Relaxed structures from a DFT study of Al on Y's site in Y2O3 (Ia-3)

They can include metastable forms and reference structures, such as a clean host or a free molecule. Learned potentials proposed many of the starting structures, and made any amorphous part.

A periodic cell (AlO48Y31, charge -1, atomic moments summing to 0.6 μB), relaxed in r2SCAN:
80
Lattice="0 0 -10.6087 0 10.6087 0 10.6087 0 0" pbc="T T T"
Y 0.016 0.013 -10.573
Y 7.946 2.3 -10.598
Y 5.312 5.308 -10.594
Y 2.685 8.293 -10.601
O 6.803 3.928 -9.561
O 1.503 6.68 -9.56
O 9.151 9.229 -9.545
O 4.347 8.997 -9.389
O 9.555 1.486 -9.206
O 1.056 3.787 -9.244
O 6.38 6.798 -9.218
O 6.639 1.04 -9.129
O 3.552 1.148 -9.129
O 3.928 4.196 -9.121
O 9.258 6.354 -9.115
O 1.509 9.627 -8.974
Y 0.032 7.958 -8.294
Y 5.275 2.606 -8.246
Y 8.29 0.001 -7.959
Y 2.317 5.276 -7.978
Y 7.62 5.308 -7.955
Al 2.732 10.575 -7.947
Y 5.262 8.011 -7.693
Y 0.047 2.629 -7.625
O 1.532 0.939 -6.899
O 9.257 4.239 -6.809
O 3.917 6.391 -6.827
O 6.661 9.56 -6.819
O 6.378 3.839 -6.697
O 1.043 6.781 -6.686
O 9.568 9.11 -6.69
O 3.581 9.445 -6.677
O 4.427 1.693 -6.495
O 1.503 3.904 -6.36
O 9.166 1.364 -6.344
O 6.787 6.69 -6.347
Y 5.27 0.033 -5.369
Y 2.638 7.665 -5.355
Y 2.694 2.295 -5.319
Y 7.94 2.985 -5.302
Y 0.003 5.29 -5.304
Y 5.302 5.298 -5.31
Y 7.941 8.302 -5.312
Y 0.05 10.583 -5.313
O 6.781 1.359 -4.278
O 9.12 6.683 -4.263
O 3.793 3.927 -4.241
O 1.524 9.238 -4.24
O 4.249 6.835 -3.973
O 6.338 9.11 -3.95
O 3.906 0.975 -3.87
O 1.035 1.495 -3.945
O 9.557 3.807 -3.928
O 6.666 4.251 -3.808
O 1.389 6.37 -3.843
O 9.253 9.57 -3.828
Y 0.014 7.969 -2.987
Y 5.229 2.579 -2.934
Y 3.004 5.315 -2.651
Y 8.291 5.295 -2.654
Y 7.605 10.603 -2.65
Y 2.349 0.065 -2.579
Y 10.598 2.639 -2.302
Y 5.309 7.957 -2.311
O 9.242 1.01 -1.472
O 1.411 4.228 -1.49
O 6.697 6.348 -1.482
O 3.903 9.488 -1.542
O 6.429 1.503 -1.395
O 4.295 3.896 -1.375
O 9.575 6.791 -1.38
O 1.028 9.126 -1.332
O 1.399 1.387 -1.008
O 9.124 3.92 -1.042
O 3.812 6.676 -1.048
O 6.775 9.246 -1.043
Y 5.153 0.066 -0.026
Y 2.735 2.868 -0.035
Y 0.022 5.282 0
Y 7.955 7.63 -0.002

A periodic cell (AlO48Y31, charge +1, atomic moments summing to 0.8 μB), relaxed in r2SCAN:
80
Lattice="0 0 -10.6087 0 10.6087 0 10.6087 0 0" pbc="T T T"
Y 0.032 0.024 -10.588
Y 2.625 2.964 -10.571
Y 5.292 10.59 -10.588
O 6.796 3.927 -9.566
O 1.493 6.696 -9.565
O 9.172 9.239 -9.565
O 4.378 8.942 -9.379
O 3.598 1.125 -9.177
O 9.568 1.497 -9.225
O 1.04 3.821 -9.234
O 6.35 6.8 -9.225
O 6.666 1.036 -9.122
O 3.917 4.202 -9.108
O 9.238 6.367 -9.106
O 1.541 9.642 -9
Y 5.304 2.633 -8.28
Y 0.029 7.967 -8.296
Al 2.711 0 -7.959
Y 8.313 0 -7.958
Y 2.309 5.305 -7.959
Y 7.621 5.306 -7.959
Y 0.029 2.642 -7.621
Y 5.303 7.975 -7.639
O 1.542 0.966 -6.916
O 9.237 4.244 -6.812
O 3.918 6.407 -6.81
O 6.665 9.571 -6.797
O 6.352 3.812 -6.695
O 1.041 6.789 -6.685
O 9.569 9.112 -6.693
O 3.6 9.487 -6.738
O 4.387 1.674 -6.534
O 9.171 1.37 -6.352
O 1.493 3.913 -6.355
O 6.795 6.682 -6.352
Y 5.291 0.018 -5.33
Y 2.656 2.321 -5.292
Y 7.966 2.989 -5.309
Y 5.302 5.319 -5.306
Y 10.599 5.3 -5.31
Y 2.624 7.644 -5.346
Y 7.953 8.302 -5.308
Y 0.031 10.585 -5.329
O 6.783 1.363 -4.289
O 9.115 6.685 -4.261
O 1.518 9.232 -4.268
O 3.805 3.938 -4.249
O 1.032 1.486 -3.954
O 4.245 6.839 -3.962
O 9.565 3.807 -3.927
O 6.333 9.123 -3.935
O 3.921 1.026 -3.809
O 6.678 4.259 -3.822
O 1.391 6.364 -3.844
O 9.247 9.578 -3.829
Y 5.297 2.648 -3
Y 10.605 7.957 -2.997
Y 2.307 0 -2.655
Y 7.61 0.001 -2.655
Y 2.985 5.304 -2.654
Y 8.293 5.303 -2.654
Y 10.604 2.65 -2.313
Y 5.295 7.96 -2.31
O 9.247 1.029 -1.477
O 1.391 4.243 -1.467
O 6.677 6.352 -1.489
O 3.921 9.582 -1.498
O 6.332 1.485 -1.375
O 9.563 6.802 -1.382
O 1.031 9.121 -1.355
O 4.245 3.77 -1.348
O 3.806 6.671 -1.059
O 1.518 1.377 -1.042
O 9.117 3.923 -1.047
O 6.783 9.246 -1.021
Y 7.952 2.307 -0.001
Y 5.302 5.289 -0.003
Y 10.6 5.31 -0.001
Y 7.966 7.62 0.001
Y 2.655 8.287 -0.018

A periodic cell (AlO48Y31, charge +3, atomic moments summing to 0.9 μB), relaxed in r2SCAN:
80
Lattice="0 0 -10.6087 0 10.6087 0 10.6087 0 0" pbc="T T T"
Y 2.594 3.001 -10.597
O 9.299 9.228 -9.556
O 6.767 3.93 -9.547
O 1.421 6.773 -9.55
O 9.546 1.5 -9.266
O 3.995 8.987 -9.267
O 3.599 1.18 -9.225
O 1.029 3.853 -9.24
O 6.265 6.88 -9.236
O 6.619 1.021 -9.131
O 3.91 4.183 -9.099
O 9.168 6.339 -9.101
O 2.718 9.596 -8.935
Y 5.325 2.663 -8.243
Y 10.496 7.811 -8.232
Y 8.31 10.606 -7.966
Y 2.304 5.306 -7.947
Y 7.579 5.298 -7.935
Al 3.121 0.283 -7.563
Y 0.015 2.645 -7.648
Y 5.305 7.95 -7.545
O 1.528 0.867 -6.984
O 9.223 4.252 -6.823
O 3.909 6.386 -6.798
O 6.677 9.575 -6.803
O 4.202 1.461 -6.693
O 6.323 3.787 -6.673
O 1.038 6.771 -6.674
O 9.559 9.103 -6.697
O 3.724 9.434 -6.526
O 9.177 1.367 -6.377
O 1.483 3.885 -6.372
O 6.764 6.697 -6.349
Y 5.322 0.007 -5.288
Y 2.642 2.332 -5.278
Y 7.977 2.984 -5.309
Y 5.292 5.315 -5.287
Y 10.603 5.287 -5.301
Y 2.628 7.657 -5.327
Y 7.956 8.304 -5.3
Y 0.024 10.572 -5.335
O 6.794 1.378 -4.271
O 3.806 3.918 -4.277
O 9.111 6.687 -4.277
O 1.499 9.238 -4.248
O 1.031 1.498 -3.971
O 4.244 6.827 -3.955
O 9.558 3.816 -3.933
O 6.334 9.119 -3.925
O 3.925 1.044 -3.816
O 6.675 4.267 -3.822
O 1.381 6.364 -3.828
O 9.227 9.587 -3.831
Y 5.296 2.665 -3.005
Y 10.575 7.952 -3.021
Y 2.311 0.02 -2.677
Y 2.972 5.271 -2.695
Y 8.281 5.318 -2.666
Y 7.592 10.605 -2.677
Y 10.599 2.688 -2.346
Y 5.313 7.938 -2.33
O 9.2 1.066 -1.521
O 1.364 4.267 -1.48
O 6.68 6.357 -1.469
O 3.902 9.541 -1.487
O 6.289 1.476 -1.363
O 4.233 3.769 -1.354
O 9.555 6.814 -1.375
O 0.99 9.148 -1.351
O 9.092 3.925 -1.053
O 3.804 6.628 -1.097
O 1.498 1.38 -1.038
O 6.762 9.263 -0.986
Y 2.57 8.14 -0.237
Y 5.284 0.031 -0.056
Y 10.507 0.1 -0.13
Y 7.917 2.338 0
Y 5.293 5.284 -0.003
Y 10.557 5.292 -0.016
Y 7.946 7.633 -0.005

A periodic cell (AlO48Y31, charge +2), relaxed in r2SCAN:
80
Lattice="0 0 -10.6087 0 10.6087 0 10.6087 0 0" pbc="T T T"
Y 7.959 2.286 -10.593
Y 2.612 2.98 -10.583
Y 2.83 8.191 -10.597
O 1.18 9.73 -9.858
O 9.201 9.385 -9.718
O 3.834 1.388 -9.572
O 6.823 3.921 -9.566
O 1.502 6.739 -9.559
O 9.719 1.406 -9.326
O 1.036 3.854 -9.224
O 6.338 6.821 -9.249
O 4.207 9.122 -9.188
O 6.709 1.047 -9.119
O 3.924 4.272 -9.124
O 9.23 6.42 -9.121
Y 10.57 7.969 -8.405
Y 5.324 2.683 -8.312
Y 7.618 5.319 -7.959
Y 8.339 10.598 -7.99
Y 3.092 0.083 -7.921
Y 2.309 5.321 -7.944
Y 0.027 2.633 -7.64
Y 5.308 7.944 -7.589
O 1.391 0.95 -6.841
O 9.244 4.242 -6.842
O 3.91 6.368 -6.774
O 6.695 9.573 -6.811
O 4.265 1.478 -6.69
O 6.356 3.818 -6.695
O 1.026 6.842 -6.707
O 9.605 9.118 -6.738
O 9.158 1.361 -6.372
O 1.496 3.893 -6.359
O 6.8 6.683 -6.35
O 3.788 9.256 -6.326
Y 2.655 2.302 -5.283
Y 7.966 2.982 -5.326
Y 0.002 5.283 -5.341
Y 5.304 5.295 -5.309
Y 2.641 7.625 -5.272
Y 7.961 8.308 -5.345
Y 0.012 10.594 -5.284
Y 5.324 10.595 -5.274
O 6.819 1.36 -4.253
O 3.818 3.898 -4.272
O 9.133 6.689 -4.264
O 1.497 9.225 -4.008
O 1.05 1.492 -3.899
O 9.564 3.795 -3.936
O 4.242 6.774 -3.931
O 6.368 9.102 -3.937
O 3.906 1.031 -3.76
O 6.688 4.252 -3.82
O 1.354 6.329 -3.815
O 9.236 9.544 -3.828
Y 5.325 2.648 -2.993
Y 10.529 7.876 -3.038
Y 2.99 5.256 -2.673
Y 8.292 5.274 -2.662
Y 2.304 0.093 -2.551
Y 7.631 10.58 -2.639
Y 10.576 2.632 -2.275
Y 5.316 7.934 -2.348
O 1.359 4.228 -1.496
O 6.707 6.358 -1.505
O 3.884 9.531 -1.474
O 9.28 0.872 -1.351
O 6.385 1.488 -1.373
O 4.239 3.766 -1.378
O 9.588 6.806 -1.381
O 3.845 6.631 -1.073
O 6.755 9.229 -1.06
O 9.108 3.901 -1.041
O 1.265 1.332 -0.877
O 0.936 9.299 -0.72
Y 5.32 0.016 -0.009
Al 10.387 0.264 -0.005
Y 5.337 5.267 -0.023
Y 10.607 5.296 -0.007
Y 7.957 7.667 -0.027

A periodic cell (AlO96Y63), relaxed in r2SCAN:
160
Lattice="-10.6087 -10.6087 0 -10.6087 0 -10.6087 0 -10.6087 -10.6087" pbc="T T T"
Al -21.213 -21.213 -21.213
O -11.947 -11.894 -20.364
O -14.854 -14.398 -19.85
O -17.3 -16.961 -19.725
Y -13.597 -15.893 -18.57
Y -12.842 -10.64 -18.634
Y -10.586 -7.99 -18.26
Y -15.912 -13.256 -18.224
O -17.294 -14.862 -17.4
O -14.516 -11.649 -17.431
O -9.226 -9.566 -17.388
O -16.961 -19.725 -17.3
O -14.863 -17.4 -17.294
O -11.642 -12.105 -17.337
O -19.725 -17.3 -16.961
O -14.423 -14.532 -16.96
O -12.103 -9.238 -17.016
Y -13.257 -18.224 -15.912
Y -15.915 -15.915 -15.915
Y -18.57 -13.597 -15.894
Y -13.261 -12.912 -15.933
Y -10.611 -10.607 -15.921
Y -7.951 -8.3 -15.91
O -14.398 -19.849 -14.854
O -17.4 -17.294 -14.863
O -12.11 -14.54 -14.873
O -9.123 -11.985 -14.871
O -14.417 -9.234 -14.873
O -11.649 -17.431 -14.516
O -16.96 -14.423 -14.532
O -14.873 -12.11 -14.54
O -9.569 -9.119 -14.534
O -11.653 -6.805 -14.542
O -14.532 -16.96 -14.424
O -19.85 -14.854 -14.398
O -9.234 -14.873 -14.417
O -11.993 -11.652 -14.437
O -6.676 -9.565 -14.413
Y -15.893 -18.57 -13.597
Y -10.614 -13.263 -13.613
Y -18.224 -15.911 -13.257
Y -12.913 -15.933 -13.261
Y -13.613 -10.614 -13.263
Y -8.303 -10.609 -13.261
Y -12.918 -5.307 -13.267
Y -2.957 -10.631 -13.228
Y -15.933 -13.261 -12.913
Y -5.308 -13.267 -12.918
Y -10.609 -7.957 -12.915
Y -10.641 -18.633 -12.843
O -9.238 -17.016 -12.103
O -14.54 -14.873 -12.11
O -17.337 -11.641 -12.106
O -6.684 -11.649 -12.099
O -11.989 -9.571 -12.105
O -9.232 -6.347 -12.095
O -11.652 -14.436 -11.993
O -9.571 -12.105 -11.989
O -14.871 -9.122 -11.986
O -4.203 -9.114 -11.979
O -6.345 -6.801 -11.984
O -11.652 -3.83 -11.992
O -11.894 -20.363 -11.947
O -20.364 -11.947 -11.894
O -6.805 -14.542 -11.653
O -14.437 -11.993 -11.652
O -3.83 -11.992 -11.652
O -12.105 -17.337 -11.641
O -17.431 -14.515 -11.649
O -9.113 -9.228 -11.647
O -12.099 -6.684 -11.649
Y -7.99 -18.261 -10.586
Y -10.607 -15.921 -10.611
Y -13.263 -13.613 -10.614
Y -7.957 -12.914 -10.608
Y -18.634 -12.842 -10.64
Y -15.921 -10.611 -10.607
Y -10.609 -10.609 -10.609
Y -5.297 -10.607 -10.611
Y -2.584 -8.376 -10.579
Y -13.261 -8.303 -10.61
Y -7.955 -7.605 -10.604
Y -10.611 -5.297 -10.607
Y -5.305 -5.304 -10.609
Y -13.228 -2.957 -10.631
O -9.119 -14.534 -9.569
O -12.105 -11.989 -9.571
O -17.387 -9.226 -9.566
O -6.781 -9.224 -9.566
O -14.413 -6.675 -9.565
O -3.786 -6.702 -9.569
O -9.113 -3.879 -9.576
O -0.848 -9.274 -9.326
O -9.326 -0.849 -9.274
O -9.566 -17.388 -9.226
O -14.873 -14.417 -9.234
O -17.016 -12.103 -9.238
O -6.347 -12.095 -9.232
O -11.647 -9.113 -9.229
O -9.566 -6.781 -9.225
O -11.986 -14.871 -9.123
O -9.229 -11.647 -9.113
O -14.534 -9.569 -9.119
O -3.88 -9.576 -9.113
O -6.678 -6.345 -9.108
O -11.979 -4.203 -9.115
Y -10.579 -2.584 -8.376
Y -10.609 -13.261 -8.303
Y -15.91 -7.951 -8.3
Y -5.285 -7.957 -8.305
Y -8.3 -15.91 -7.951
Y -18.261 -10.586 -7.99
Y -12.915 -10.608 -7.957
Y -7.605 -10.603 -7.955
Y -8.305 -5.284 -7.957
Y -2.994 -5.306 -7.961
Y -10.603 -7.954 -7.605
Y -5.325 -2.647 -7.621
O -14.542 -11.653 -6.805
O -9.225 -9.565 -6.781
O -1.368 -6.364 -6.82
O -11.984 -6.344 -6.801
O -6.686 -4.258 -6.794
O -9.565 -14.413 -6.676
O -11.649 -12.099 -6.684
O -6.345 -9.108 -6.678
O -4.258 -6.794 -6.686
O -9.569 -3.786 -6.702
O -3.818 -3.924 -6.356
O -6.82 -1.368 -6.364
O -6.801 -11.984 -6.345
O -12.096 -9.232 -6.347
O -9.108 -6.677 -6.345
Y -13.267 -12.918 -5.308
Y -10.607 -10.611 -5.297
Y -5.305 -10.609 -5.305
Y -7.957 -8.305 -5.284
Y -2.648 -7.621 -5.324
Y -10.609 -5.304 -5.304
Y -5.303 -5.303 -5.303
Y 0 -5.304 -5.305
Y -7.962 -2.994 -5.306
Y -5.304 0 -5.305
O -6.794 -6.686 -4.258
O -1.493 -3.918 -4.257
O -9.115 -11.979 -4.203
O -9.576 -9.113 -3.88
O -6.356 -3.818 -3.924
O -4.257 -1.493 -3.918
O -11.992 -11.652 -3.83
O -6.702 -9.569 -3.787
O -3.924 -6.356 -3.818
Y -10.631 -13.228 -2.957
Y -5.306 -7.962 -2.994
Y -8.376 -10.579 -2.584
Y -7.621 -5.324 -2.648
O -3.918 -4.256 -1.493
O -6.364 -6.82 -1.368
O -9.274 -9.327 -0.848
Y -5.305 -5.304 0

A periodic cell (AlO96Y63, charge +2), relaxed in r2SCAN:
160
Lattice="-10.6087 -10.6087 0 -10.6087 0 -10.6087 0 -10.6087 -10.6087" pbc="T T T"
Y -15.904 -15.891 -21.202
Al -10.84 -10.792 -20.71
O -12.078 -11.958 -20.117
O -14.853 -14.389 -19.827
O -17.277 -16.919 -19.698
Y -13.618 -15.911 -18.549
Y -12.972 -10.644 -18.476
Y -15.944 -13.276 -18.202
Y -10.591 -7.974 -18.239
O -17.324 -14.861 -17.368
O -14.563 -11.674 -17.377
O -9.264 -9.607 -17.422
O -17.004 -19.734 -17.315
O -14.879 -17.413 -17.281
O -11.673 -12.131 -17.271
O -19.749 -17.319 -16.964
O -12.12 -9.232 -16.995
O -14.448 -14.545 -16.94
Y -13.26 -18.226 -15.912
Y -15.932 -15.927 -15.903
Y -10.614 -15.92 -15.905
Y -18.595 -13.596 -15.87
Y -13.288 -12.951 -15.873
Y -10.633 -10.624 -15.885
Y -5.339 -10.608 -15.94
Y -7.974 -8.311 -15.9
O -14.438 -19.859 -14.89
O -17.424 -17.31 -14.861
O -12.115 -14.558 -14.856
O -9.136 -11.986 -14.868
O -14.424 -9.23 -14.871
O -11.641 -17.414 -14.533
O -16.993 -14.44 -14.514
O -14.908 -12.11 -14.517
O -9.586 -9.12 -14.537
O -11.664 -6.79 -14.538
O -14.541 -16.975 -14.416
O -19.892 -14.86 -14.392
O -9.231 -14.865 -14.428
O -12.012 -11.668 -14.403
O -6.688 -9.573 -14.425
Y -15.905 -18.579 -13.608
Y -10.618 -13.279 -13.593
Y -18.249 -15.936 -13.26
Y -12.916 -15.949 -13.256
Y -3.037 -10.671 -13.33
Y -13.632 -10.612 -13.255
Y -8.308 -10.614 -13.257
Y -12.925 -5.312 -13.258
Y -10.482 -18.511 -12.923
Y -15.949 -13.282 -12.914
Y -5.31 -13.261 -12.914
Y -10.623 -7.961 -12.917
O -11.796 -20.373 -12.207
O -9.221 -16.864 -12.089
O -14.552 -14.879 -12.121
O -17.481 -11.717 -12.071
O -6.67 -11.632 -12.096
O -12.012 -9.557 -12.107
O -9.242 -6.356 -12.09
O -11.682 -14.447 -11.981
O -9.568 -12.11 -11.988
O -14.905 -9.119 -11.99
O -4.128 -9.112 -11.996
O -6.351 -6.83 -11.991
O -11.576 -3.736 -11.965
O -12.066 -17.4 -11.663
O -3.802 -11.985 -11.66
O -9.128 -9.231 -11.656
O -17.417 -14.57 -11.618
O -6.777 -14.511 -11.648
O -14.506 -11.987 -11.644
O -12.112 -6.657 -11.648
Y -7.944 -18.179 -10.61
Y -10.616 -15.902 -10.595
Y -13.289 -13.603 -10.615
Y -7.958 -12.91 -10.606
Y -15.949 -10.568 -10.621
Y -10.62 -10.609 -10.617
Y -5.293 -10.615 -10.606
Y -13.277 -8.293 -10.613
Y -2.619 -8.337 -10.571
Y -7.958 -7.627 -10.607
Y -5.284 -5.351 -10.627
Y -10.606 -5.319 -10.604
Y -13.259 -2.975 -10.61
Y -18.448 -12.985 -10.5
O -9.12 -14.533 -9.559
O -12.119 -11.984 -9.589
O -17.416 -9.212 -9.551
O -6.77 -9.235 -9.579
O -14.419 -6.674 -9.555
O -3.76 -6.725 -9.582
O -9.12 -3.9 -9.538
O -9.379 -0.96 -9.423
O -0.887 -9.326 -9.336
O -9.588 -17.404 -9.224
O -14.903 -14.438 -9.243
O -17.002 -12.107 -9.212
O -6.335 -12.094 -9.226
O -11.671 -9.106 -9.241
O -9.562 -6.788 -9.233
O -12.008 -14.857 -9.118
O -9.235 -11.646 -9.125
O -14.564 -9.57 -9.139
O -3.883 -9.569 -9.104
O -6.666 -6.357 -9.113
O -11.987 -4.243 -9.105
Y -10.616 -13.253 -8.31
Y -5.297 -7.964 -8.298
Y -15.919 -7.939 -8.297
Y -10.635 -2.711 -8.27
Y -18.256 -10.556 -7.973
Y -12.93 -10.601 -7.981
Y -7.615 -10.609 -7.966
Y -2.996 -5.307 -7.962
Y -8.311 -15.903 -7.946
Y -8.289 -5.322 -7.946
Y -10.622 -7.951 -7.624
Y -5.315 -2.668 -7.607
O -14.56 -11.651 -6.825
O -9.233 -9.56 -6.822
O -1.376 -6.369 -6.82
O -11.994 -6.342 -6.798
O -6.69 -4.259 -6.794
O -9.584 -14.41 -6.662
O -11.656 -12.088 -6.712
O -6.337 -9.121 -6.695
O -4.264 -6.795 -6.686
O -9.566 -3.812 -6.685
O -12.105 -9.23 -6.359
O -9.12 -6.676 -6.362
O -3.82 -3.93 -6.369
O -6.841 -1.366 -6.39
O -6.843 -11.979 -6.32
Y -13.292 -12.901 -5.372
Y -7.947 -8.271 -5.351
Y -10.617 -10.586 -5.331
Y -5.32 -10.611 -5.296
Y -2.661 -7.612 -5.31
Y -5.308 -5.298 -5.307
Y -0.005 -5.321 -5.316
Y -7.966 -2.988 -5.3
O -6.798 -6.67 -4.267
O -1.512 -3.904 -4.264
O -9.169 -11.989 -4.089
O -9.561 -9.075 -3.996
O -4.287 -1.498 -3.951
O -12.052 -11.645 -3.916
O -6.343 -3.794 -3.932
O -6.681 -9.542 -3.818
O -3.918 -6.332 -3.81
Y -10.759 -13.255 -3.081
Y -5.307 -7.925 -2.995
Y -8.278 -10.454 -2.685
Y -7.597 -5.274 -2.652
O -3.89 -4.239 -1.476
O -6.319 -6.754 -1.377
O -10.949 -10.986 -1.301
O -8.932 -9.07 -1.195

A periodic cell (AlO96Y63, charge -2), relaxed in r2SCAN:
160
Lattice="-10.6087 -10.6087 0 -10.6087 0 -10.6087 0 -10.6087 -10.6087" pbc="T T T"
Al -20.498 -20.498 -20.498
O -12.344 -12.166 -19.953
O -14.893 -14.445 -19.831
O -17.297 -16.945 -19.685
Y -13.591 -15.9 -18.558
Y -12.898 -10.631 -18.578
Y -10.439 -8.03 -18.256
Y -15.878 -13.245 -18.209
O -17.266 -14.842 -17.382
O -14.522 -11.631 -17.373
O -16.946 -19.685 -17.297
O -14.842 -17.381 -17.266
O -11.604 -12.09 -17.233
O -9.172 -9.623 -17.213
O -12.043 -9.212 -16.988
O -19.685 -17.297 -16.946
O -14.395 -14.517 -16.94
Y -13.245 -18.208 -15.878
Y -15.895 -15.895 -15.895
Y -10.6 -15.885 -15.907
Y -18.558 -13.59 -15.901
Y -13.236 -12.896 -15.9
Y -15.907 -10.6 -15.885
Y -10.602 -10.591 -15.865
Y -5.327 -10.611 -15.93
Y -7.937 -8.295 -15.869
O -14.446 -19.83 -14.893
O -12.092 -14.517 -14.853
O -14.396 -9.227 -14.873
O -17.382 -17.265 -14.842
O -9.101 -11.982 -14.819
O -11.631 -17.372 -14.522
O -16.94 -14.394 -14.518
O -14.853 -12.092 -14.517
O -9.546 -9.098 -14.467
O -11.64 -6.809 -14.535
O -14.518 -16.94 -14.395
O -19.83 -14.892 -14.446
O -9.227 -14.873 -14.396
O -11.978 -11.65 -14.376
O -6.672 -9.557 -14.402
Y -15.9 -18.558 -13.591
Y -10.593 -13.249 -13.587
Y -3.009 -10.605 -13.276
Y -12.921 -5.311 -13.27
Y -18.208 -15.878 -13.245
Y -12.896 -15.899 -13.237
Y -13.586 -10.592 -13.25
Y -8.286 -10.597 -13.234
Y -10.631 -18.577 -12.899
Y -5.311 -13.269 -12.921
Y -15.899 -13.236 -12.896
Y -10.59 -7.937 -12.894
O -12.166 -19.953 -12.344
O -19.953 -12.343 -12.166
O -14.517 -14.852 -12.093
O -17.232 -11.604 -12.091
O -6.672 -11.647 -12.086
O -11.96 -9.553 -12.087
O -9.205 -6.334 -12.092
O -9.213 -16.987 -12.043
O -11.65 -14.376 -11.979
O -9.554 -12.086 -11.96
O -14.819 -9.101 -11.983
O -4.322 -9.126 -11.968
O -6.338 -6.778 -11.977
O -11.67 -3.823 -12.005
O -14.376 -11.978 -11.65
O -3.823 -12.004 -11.67
O -12.091 -17.232 -11.604
O -17.372 -14.522 -11.631
O -6.81 -14.534 -11.64
O -9.093 -9.214 -11.617
O -12.085 -6.672 -11.648
Y -2.596 -8.352 -10.661
Y -15.885 -15.907 -10.601
Y -10.591 -15.864 -10.603
Y -13.249 -13.586 -10.593
Y -18.578 -12.898 -10.631
Y -7.938 -12.893 -10.59
Y -15.865 -10.602 -10.592
Y -10.59 -10.589 -10.59
Y -5.275 -10.616 -10.594
Y -13.233 -8.285 -10.597
Y -7.933 -7.593 -10.591
Y -15.93 -5.327 -10.611
Y -10.594 -5.275 -10.617
Y -13.275 -3.009 -10.605
Y -8.03 -18.256 -10.439
O -12.087 -11.96 -9.554
O -17.212 -9.172 -9.623
O -14.402 -6.672 -9.558
O -3.784 -6.685 -9.575
O -9.098 -14.466 -9.546
O -6.777 -9.222 -9.55
O -9.114 -3.888 -9.548
O -0.927 -9.271 -9.359
O -9.359 -0.927 -9.271
O -9.623 -17.212 -9.172
O -14.873 -14.396 -9.227
O -6.334 -12.091 -9.206
O -16.987 -12.043 -9.213
O -11.616 -9.093 -9.215
O -9.549 -6.777 -9.223
O -11.982 -14.818 -9.102
O -9.215 -11.616 -9.094
O -14.466 -9.545 -9.098
O -3.889 -9.548 -9.114
O -6.666 -6.329 -9.101
O -11.968 -4.322 -9.127
Y -10.661 -2.596 -8.352
Y -10.597 -13.233 -8.286
Y -15.869 -7.937 -8.296
Y -5.273 -7.947 -8.307
Y -18.256 -10.439 -8.03
Y -2.974 -5.302 -7.959
Y -8.295 -15.869 -7.938
Y -12.893 -10.589 -7.938
Y -7.594 -10.59 -7.933
Y -8.307 -5.272 -7.948
Y -10.591 -7.932 -7.594
Y -5.337 -2.618 -7.616
O -14.534 -11.639 -6.81
O -9.222 -9.549 -6.778
O -11.977 -6.337 -6.779
O -1.36 -6.344 -6.819
O -6.688 -4.247 -6.791
O -9.558 -14.401 -6.672
O -11.648 -12.085 -6.672
O -6.33 -9.1 -6.667
O -4.248 -6.79 -6.688
O -9.574 -3.783 -6.685
O -3.826 -3.92 -6.359
O -6.778 -11.976 -6.338
O -12.092 -9.205 -6.334
O -9.101 -6.666 -6.33
O -6.819 -1.359 -6.345
Y -10.611 -15.93 -5.327
Y -13.27 -12.921 -5.311
Y -10.616 -10.593 -5.276
Y -7.948 -8.306 -5.273
Y -2.618 -7.615 -5.337
Y -5.303 -5.303 -5.304
Y -7.959 -2.974 -5.302
O -9.126 -11.967 -4.323
O -1.514 -3.957 -4.293
O -6.791 -6.687 -4.248
O -4.293 -1.514 -3.958
O -9.548 -9.114 -3.889
O -6.358 -3.826 -3.92
O -12.005 -11.669 -3.823
O -6.685 -9.574 -3.784
O -3.92 -6.358 -3.827
Y -10.605 -13.275 -3.009
Y -5.302 -7.958 -2.974
Y -8.352 -10.66 -2.596
Y -7.615 -5.337 -2.618
O -3.958 -4.293 -1.514
O -6.344 -6.819 -1.36
O -9.271 -9.359 -0.928
